Relaxed structures: CrBO4

In CrBO4, every Cr atom was replaced by Mo or W. Each began in the structure of CrBO4, and the atoms and the lattice relaxed within its symmetry.

CrBO4 (I-4), spin-polarized, relaxed in BLYP (VASP):
{"group": "I-4", "cell": {"a": 4.735, "c": 7.394}, "sites": [["B", "2d", 0, 0.5, 0.75], ["Cr", "2a", 0, 0, 0], ["O", "8g", 0.1173, 0.2712, 0.8635]]}

CrBO4 (I-4), spin-polarized, relaxed in r2SCAN-L (VASP):
{"group": "I-4", "cell": {"a": 4.486, "c": 7.315}, "sites": [["B", "2d", 0, 0.5, 0.75], ["Cr", "2a", 0, 0, 0], ["O", "8g", 0.1472, 0.2723, 0.8629]]}

CrBO4 (I-4), spin-polarized, relaxed in r2SCAN+rVV10 (VASP):
{"group": "I-4", "cell": {"a": 4.415, "c": 7.302}, "sites": [["B", "2d", 0, 0.5, 0.75], ["Cr", "2a", 0, 0, 0], ["O", "8g", 0.1545, 0.2726, 0.8626]]}

CrBO4 (I-4), spin-polarized, relaxed in WC (SIESTA):
{"group": "I-4", "cell": {"a": 4.505, "c": 7.284}, "sites": [["B", "2d", 0, 0.5, 0.75], ["Cr", "2a", 0, 0, 0], ["O", "8g", 0.1447, 0.2708, 0.8638]]}

MoBO4 (I-4), spin-polarized, relaxed in PBEsol (GPAW):
{"group": "I-4", "cell": {"a": 4.735, "c": 7.69}, "sites": [["B", "2d", 0, 0.5, 0.75], ["Mo", "2a", 0, 0, 0], ["O", "8g", 0.1286, 0.2782, 0.8576]]}

WBO4 (I-4), relaxed in PBEsol (GPAW):
{"group": "I-4", "cell": {"a": 5.647, "c": 6.188}, "sites": [["B", "2d", 0, 0.5, 0.75], ["O", "8g", 0.0354, 0.2963, 0.8909], ["W", "2a", 0, 0, 0]]}

WBO4 (I-4), relaxed in BLYP (VASP):
{"group": "I-4", "cell": {"a": 5.783, "c": 6.255}, "sites": [["B", "2d", 0, 0.5, 0.75], ["O", "8g", 0.0152, 0.297, 0.8909], ["W", "2a", 0, 0, 0]]}

WBO4 (I-4), relaxed in r2SCAN-L (VASP):
{"group": "I-4", "cell": {"a": 5.54, "c": 6.105}, "sites": [["B", "2d", 0, 0.5, 0.75], ["O", "8g", 0.0738, 0.3005, 0.8918], ["W", "2a", 0, 0, 0]]}

WBO4 (I-4), relaxed in r2SCAN+rVV10 (VASP):
{"group": "I-4", "cell": {"a": 5.369, "c": 6.138}, "sites": [["B", "2d", 0, 0.5, 0.75], ["O", "8g", 0.0968, 0.3019, 0.8894], ["W", "2a", 0, 0, 0]]}

WBO4 (I-4), relaxed in WC (SIESTA):
{"group": "I-4", "cell": {"a": 5.465, "c": 6.266}, "sites": [["B", "2d", 0, 0.5, 0.75], ["O", "8g", 0.0816, 0.2992, 0.8892], ["W", "2a", 0, 0, 0]]}

MoBO4 (I-4), held on the lattice of CrBO4, spin-polarized, relaxed in r2SCAN (VASP):
{"group": "I-4", "cell": {"a": 4.507, "c": 7.296}, "sites": [["B", "2d", 0, 0.5, 0.75], ["Mo", "2a", 0, 0, 0], ["O", "8g", 0.1707, 0.2857, 0.8573]]}

MoBO4 (I-4), held on the lattice of CrBO4, spin-polarized, relaxed in PBEsol (GPAW):
{"group": "I-4", "cell": {"a": 4.562, "c": 7.27}, "sites": [["B", "2d", 0, 0.5, 0.75], ["Mo", "2a", 0, 0, 0], ["O", "8g", 0.1629, 0.2841, 0.8584]]}
